Relaxed structures: LuRuB4

The amount of C in LuRuB4 was varied, by putting it in place of one B atom (site 1 of 4) in cells of 48 and 24 atoms. In each cell the atoms and the lattice relaxed.

LuRuB4 (Pbam), relaxed in r2SCAN:
{"group": "Pbam", "cell": {"a": 5.895, "b": 11.394, "c": 3.499}, "sites": [["B", "4h", 0.0235, 0.6928, 0.5], ["B", "4h", 0.1131, 0.5475, 0.5], ["B", "4h", 0.1349, 0.9702, 0.5], ["B", "4h", 0.2084, 0.8141, 0.5], ["Lu", "4g", 0.1292, 0.1499, 0], ["Ru", "4g", 0.141, 0.407, 0]]}

C substituting for B (site 1 of 4) in LuRuB4 (Pbam), 3.12% C, relaxed in r2SCAN:
48
Lattice="-5.8798 0.0116 -3.508 5.8798 -0.0116 -3.508 0.0225 -11.3485 0" pbc="T T T"
B -0.759 -11.011 -5.262
B 2.316 -10.806 -5.262
B -1.2 -9.233 -5.262
B 2.883 -9.165 -5.262
B -0.107 -7.875 -5.262
B 1.761 -7.79 -5.262
B -0.66 -6.222 -5.262
B 2.146 -6.021 -5.262
B -2.148 -5.341 -5.262
B 0.666 -5.138 -5.262
B -1.714 -3.562 -5.262
B 0.14 -3.486 -5.262
B -2.808 -2.182 -5.262
B 1.238 -2.108 -5.262
B -2.261 -0.527 -5.262
B 0.81 -0.325 -5.262
Ru -2.074 -10.267 -3.514
Ru 3.805 -10.279 -3.502
Lu -5.085 -9.651 -3.495
Lu 0.795 -9.663 -3.521
Lu -2.183 -7.357 -3.52
Lu 3.697 -7.369 -3.496
Ru 0.826 -6.761 -3.507
Ru -5.054 -6.749 -3.509
Ru -0.83 -4.624 -3.508
Ru 5.05 -4.636 -3.508
Lu -3.702 -3.969 -3.512
Lu 2.178 -3.981 -3.504
Lu -0.755 -1.701 -3.51
Lu 5.125 -1.713 -3.506
Ru 2.116 -1.057 -3.51
Ru -3.764 -1.045 -3.506
B -0.764 -10.925 -1.754
B 2.313 -10.803 -1.754
C -1.177 -9.245 -1.754
B 2.819 -9.157 -1.754
B -0.186 -7.906 -1.754
B 1.708 -7.804 -1.754
B -0.676 -6.236 -1.754
B 2.142 -6.029 -1.754
B -2.147 -5.33 -1.754
B 0.658 -5.155 -1.754
B -1.707 -3.56 -1.754
B 0.139 -3.493 -1.754
B -2.777 -2.168 -1.754
B 1.214 -2.102 -1.754
B -2.26 -0.517 -1.754
B 0.792 -0.322 -1.754

C substituting for B (site 1 of 4) in LuRuB4 (Pbam), 3.12% C, relaxed in PBE:
48
Lattice="-5.8971 0.0121 -3.5131 5.8971 -0.0121 -3.5131 0.0235 -11.383 0" pbc="T T T"
B -0.759 -11.042 -5.27
B 2.324 -10.839 -5.27
B -1.203 -9.26 -5.27
B 2.894 -9.191 -5.27
B -0.106 -7.9 -5.27
B 1.766 -7.815 -5.27
B -0.663 -6.241 -5.27
B 2.153 -6.042 -5.27
B -2.155 -5.354 -5.27
B 0.668 -5.153 -5.27
B -1.718 -3.572 -5.27
B 0.14 -3.494 -5.27
B -2.816 -2.19 -5.27
B 1.243 -2.115 -5.27
B -2.267 -0.529 -5.27
B 0.812 -0.329 -5.27
Ru -2.08 -10.299 -3.519
Ru 3.817 -10.311 -3.507
Lu -5.098 -9.681 -3.499
Lu 0.799 -9.693 -3.527
Lu -2.19 -7.378 -3.526
Lu 3.707 -7.39 -3.5
Ru -5.071 -6.767 -3.515
Ru 0.826 -6.779 -3.512
Ru 5.068 -4.652 -3.513
Ru -0.83 -4.64 -3.513
Lu -3.712 -3.982 -3.517
Lu 2.185 -3.994 -3.51
Lu -0.756 -1.704 -3.515
Lu 5.141 -1.717 -3.511
Ru 2.125 -1.058 -3.515
Ru -3.772 -1.046 -3.512
B -0.764 -10.957 -1.757
B 2.321 -10.837 -1.757
C -1.182 -9.274 -1.757
B 2.829 -9.183 -1.757
B -0.188 -7.935 -1.757
B 1.711 -7.829 -1.757
B -0.678 -6.257 -1.757
B 2.149 -6.049 -1.757
B -2.154 -5.344 -1.757
B 0.66 -5.17 -1.757
B -1.711 -3.57 -1.757
B 0.139 -3.501 -1.757
B -2.787 -2.177 -1.757
B 1.219 -2.109 -1.757
B -2.265 -0.519 -1.757
B 0.794 -0.325 -1.757

C substituting for B (site 1 of 4) in LuRuB4 (Pbam), 6.25% C, relaxed in r2SCAN:
24
Lattice="0 0 3.5147 5.8656 -0.0247 0 -0.0478 11.313 0" pbc="T T T"
Ru 3.787 1.085 0
Lu 0.785 1.665 0
Lu 3.637 3.975 0
Ru 0.768 4.54 0
Ru 4.993 6.675 0
Lu 2.124 7.34 0
Lu 5.072 9.594 0
Ru 2.074 10.259 0
B 5.094 0.396 1.757
B 2.302 0.543 1.757
C 4.685 2.072 1.757
B 2.837 2.176 1.757
B 5.662 3.393 1.757
B 1.704 3.528 1.757
B 5.149 5.065 1.757
B 2.087 5.296 1.757
B 3.677 5.97 1.757
B 0.609 6.172 1.757
B 4.119 7.745 1.757
B 0.094 7.834 1.757
B 3.044 9.134 1.757
B 1.177 9.218 1.757
B 3.576 10.785 1.757
B 0.758 10.999 1.757

C substituting for B (site 1 of 4) in LuRuB4 (Pbam), 6.25% C, relaxed in PBE:
24
Lattice="0 0 3.5212 5.8824 -0.0256 0 -0.0495 11.347 0" pbc="T T T"
Ru 3.799 1.087 0
Lu 0.789 1.669 0
Lu 3.644 3.989 0
Ru 0.767 4.556 0
Ru 5.009 6.693 0
Lu 2.13 7.36 0
Lu 5.086 9.624 0
Ru 2.081 10.291 0
B 5.11 0.397 1.761
B 2.31 0.544 1.761
C 4.693 2.078 1.761
B 2.849 2.185 1.761
B 5.675 3.4 1.761
B 1.706 3.537 1.761
B 5.162 5.079 1.761
B 2.092 5.31 1.761
B 3.686 5.99 1.761
B 0.61 6.191 1.761
B 4.13 7.768 1.761
B 0.093 7.859 1.761
B 1.18 9.245 1.761
B 3.051 9.158 1.761
B 3.586 10.816 1.761
B 0.759 11.031 1.761
